Relaxed structures: Ca2Cu2Sn

Films of Ca2Cu2Sn with (010) faces were cut to different thicknesses. Each has the bulk's composition, and bare surfaces. Indices refer to the conventional cell of the ordered crystal (C2/c). The in-plane lattice was held at the bulk's, and all atoms relaxed.

Ca2Cu2Sn (C2/c), relaxed in PBEsol:
{"group": "C2/c", "cell": {"a": 9.721, "b": 5.582, "c": 8.084, "beta": 104.01}, "sites": [["Ca", "8f", 0.1503, 0.1441, 0.1501], ["Cu", "8f", 0.1405, 0.3582, 0.4981], ["Sn", "4e", 0, 0.3467, 0.75]]}

The (010) surface of Ca2Cu2Sn (C2/c), 5.6 Å film, relaxed in r2SCAN:
20
Lattice="8.1661 0.0083 0 -2.3874 9.5162 0 0 0 16.9994" pbc="T T F"
Ca 5.199 1.686 6.792
Ca 1.774 3.08 6.792
Ca -0.078 6.44 6.792
Ca 4.663 7.843 6.792
Sn 2.042 0.002 7.317
Sn 4.931 4.764 7.317
Cu 7.81 1.165 7.911
Cu -0.838 3.601 7.911
Cu 2.534 5.919 7.911
Cu 2.051 8.364 7.911
Cu 3.727 1.161 9.089
Cu 3.245 3.605 9.089
Cu 6.617 5.923 9.089
Cu -2.032 8.359 9.089
Sn 6.125 0.006 9.682
Sn 0.848 4.76 9.682
Ca 1.116 1.682 10.208
Ca 5.857 3.084 10.208
Ca 4.005 6.444 10.208
Ca 0.58 7.838 10.208

The (010) surface of Ca2Cu2Sn (C2/c), 5.6 Å film, relaxed in PBEsol:
20
Lattice="8.0839 0.0081 0 -2.3635 9.4296 0 0 0 16.9994" pbc="T T F"
Ca 5.144 1.664 6.796
Ca 1.758 3.059 6.796
Ca -0.08 6.374 6.796
Ca 4.618 7.778 6.796
Sn 2.021 0.002 7.314
Sn 4.881 4.721 7.314
Cu 7.737 1.153 7.916
Cu -0.834 3.57 7.916
Cu 2.513 5.863 7.916
Cu 2.026 8.289 7.916
Cu 3.695 1.149 9.083
Cu 3.208 3.574 9.083
Cu 6.555 5.867 9.083
Cu -2.016 8.285 9.083
Sn 6.063 0.006 9.685
Sn 0.839 4.717 9.685
Ca 1.102 1.66 10.203
Ca 5.8 3.063 10.203
Ca 3.962 6.378 10.203
Ca 0.576 7.774 10.203

The (010) surface of Ca2Cu2Sn (C2/c), 8.4 Å film, relaxed in r2SCAN:
30
Lattice="8.1661 0.0083 0 -2.3874 9.5162 0 0 0 19.7925" pbc="T T F"
Ca 4.888 1.429 6.54
Ca 4.974 8.1 6.54
Sn 4.931 4.764 6.581
Cu 7.112 3.343 6.72
Cu 2.749 6.186 6.72
Sn 2.042 0.002 7.541
Ca 1.978 3.312 7.608
Ca -0.283 6.208 7.608
Cu 7.83 1.27 7.667
Cu 2.031 8.258 7.667
Cu 3.7 1.358 9.26
Cu -2.004 8.163 9.26
Sn 6.125 0.006 9.358
Ca 6.112 3.336 9.355
Ca 3.75 6.193 9.355
Ca 0.86 1.431 10.438
Sn 0.848 4.76 10.435
Ca 0.835 8.09 10.438
Cu 3.273 3.409 10.533
Cu 6.589 6.12 10.533
Cu -0.858 3.496 12.125
Cu 2.554 6.024 12.125
Ca 4.994 1.455 12.184
Ca 4.868 8.074 12.184
Sn 4.931 4.764 12.252
Cu -0.14 1.424 13.073
Cu 1.836 8.097 13.073
Sn 2.042 0.002 13.212
Ca 2.084 3.338 13.253
Ca -0.389 6.183 13.253

The (010) surface of Ca2Cu2Sn (C2/c), 8.4 Å film, relaxed in PBEsol:
30
Lattice="8.0839 0.0081 0 -2.3635 9.4296 0 0 0 19.7925" pbc="T T F"
Ca 4.856 1.414 6.569
Sn 4.881 4.721 6.612
Ca 4.907 8.027 6.569
Cu 7.06 3.321 6.748
Cu 2.702 6.121 6.748
Sn 2.021 0.002 7.549
Ca 1.964 3.28 7.627
Ca -0.286 6.153 7.627
Cu 7.752 1.25 7.702
Cu 2.01 8.191 7.702
Cu 3.666 1.34 9.261
Cu -1.987 8.094 9.261
Sn 6.063 0.006 9.384
Ca 6.046 3.304 9.359
Ca 3.716 6.138 9.359
Ca 0.856 1.419 10.433
Sn 0.839 4.717 10.408
Ca 0.822 8.015 10.433
Cu 3.237 3.383 10.532
Cu 6.526 6.059 10.532
Cu -0.85 3.473 12.091
Cu 2.529 5.961 12.091
Ca 4.938 1.442 12.166
Sn 4.881 4.721 12.244
Ca 4.824 7.999 12.166
Cu -0.158 1.402 13.044
Cu 1.836 8.032 13.044
Sn 2.021 0.002 13.181
Ca 2.046 3.309 13.224
Ca -0.368 6.125 13.224

The (010) surface of Ca2Cu2Sn (C2/c), 11.2 Å film, relaxed in r2SCAN:
40
Lattice="8.1661 0.0083 0 -2.3874 9.5162 0 0 0 22.5857" pbc="T T F"
Ca 4.899 1.433 6.503
Ca 4.963 8.096 6.503
Sn 4.931 4.764 6.559
Cu 7.103 3.325 6.701
Cu 2.759 6.203 6.701
Sn 2.042 0.002 7.564
Ca 1.981 3.306 7.601
Ca -0.285 6.214 7.601
Cu 7.845 1.261 7.653
Cu 2.017 8.268 7.653
Cu 3.713 1.323 9.241
Cu -2.017 8.197 9.241
Sn 6.125 0.006 9.336
Ca 6.122 3.344 9.353
Ca 3.74 6.185 9.353
Sn 0.848 4.76 10.411
Ca 0.866 1.431 10.483
Cu 3.252 3.394 10.466
Cu 6.609 6.135 10.466
Ca 0.83 8.089 10.483
Ca 4.949 1.436 12.102
Cu -0.831 3.39 12.119
Cu 2.526 6.13 12.119
Ca 4.913 8.093 12.102
Sn 4.931 4.764 12.174
Sn 2.042 0.002 13.25
Ca 2.039 3.339 13.233
Ca -0.343 6.181 13.233
Cu 7.796 1.328 13.344
Cu 2.066 8.201 13.344
Cu 3.762 1.257 14.932
Cu -2.066 8.264 14.932
Sn 6.125 0.006 15.021
Ca 6.064 3.311 14.984
Ca 3.798 6.218 14.984
Cu 3.02 3.321 15.885
Cu -1.325 6.199 15.885
Sn 0.848 4.76 16.026
Ca 0.816 1.429 16.083
Ca 0.88 8.091 16.083

The (010) surface of Ca2Cu2Sn (C2/c), 11.2 Å film, relaxed in PBEsol:
40
Lattice="8.0839 0.0081 0 -2.3635 9.4296 0 0 0 22.5857" pbc="T T F"
Ca 4.865 1.422 6.546
Ca 4.897 8.019 6.546
Sn 4.881 4.721 6.607
Cu 7.051 3.307 6.745
Cu 2.711 6.134 6.745
Sn 2.021 0.002 7.578
Ca 1.964 3.276 7.631
Ca -0.285 6.157 7.631
Cu 7.767 1.242 7.698
Cu 1.995 8.2 7.698
Cu 3.678 1.31 9.25
Cu -2 8.124 9.25
Sn 6.063 0.006 9.366
Ca 6.059 3.312 9.373
Ca 3.704 6.129 9.373
Sn 0.839 4.717 10.41
Ca 0.858 1.418 10.489
Cu 3.219 3.371 10.475
Cu 6.544 6.071 10.475
Ca 0.82 8.016 10.489
Ca 4.9 1.422 12.097
Cu -0.823 3.367 12.111
Cu 2.502 6.067 12.111
Ca 4.862 8.02 12.097
Sn 4.881 4.721 12.176
Sn 2.021 0.002 13.22
Ca 2.017 3.308 13.213
Ca -0.338 6.125 13.213
Cu 7.72 1.314 13.336
Cu 2.042 8.128 13.336
Cu 3.725 1.238 14.887
Cu -2.047 8.196 14.887
Sn 6.063 0.006 15.007
Ca 6.006 3.28 14.955
Ca 3.757 6.161 14.955
Cu 3.009 3.303 15.841
Cu -1.331 6.13 15.841
Ca 0.823 1.418 16.04
Sn 0.839 4.717 15.978
Ca 0.855 8.015 16.04
